Relaxed structures: Cs3Cu2I

Superlattices of Cs3Cu2I and Cs3Ag2I were built with (110) interfaces. Each has n planes of Cu and then n of Ag, and n was varied. Indices refer to the conventional cell of the ordered crystal (P4/mmm). Each stands free: its atoms and lattice relaxed, so the two kinds of layer share one in-plane lattice. The two pure crystals are given unstrained, in the same structure.

Cs3CuAgI (P4/mmm), 1 + 1 superlattice, relaxed in PBEsol (VASP):
{"group": "P4/mmm", "cell": {"a": 6.356, "c": 12.334}, "sites": [["Ag", "2h", 0.5, 0.5, 0.126], ["Cs", "2f", 0, 0.5, 0], ["Cs", "4i", 0, 0.5, 0.3184], ["Cu", "2g", 0, 0, 0.1], ["I", "1b", 0, 0, 0.5], ["I", "1d", 0.5, 0.5, 0.5]]}

Cs3CuAgI (Pmma), 2 + 2 superlattice, relaxed in PBEsol (VASP):
{"group": "Pmma", "cell": {"a": 6.307, "b": 12.584, "c": 12.576}, "sites": [["Ag", "4k", 0.25, 0.1555, 0.62], ["Cs", "2e", 0.25, 0, 0.3774], ["Cs", "2e", 0.25, 0, 0.8657], ["Cs", "4k", 0.25, 0.3155, 0.878], ["Cs", "4k", 0.25, 0.3254, 0.3719], ["Cu", "4k", 0.25, 0.0984, 0.1219], ["I", "2f", 0.25, 0.5, 0.1215], ["I", "2f", 0.25, 0.5, 0.6284]]}
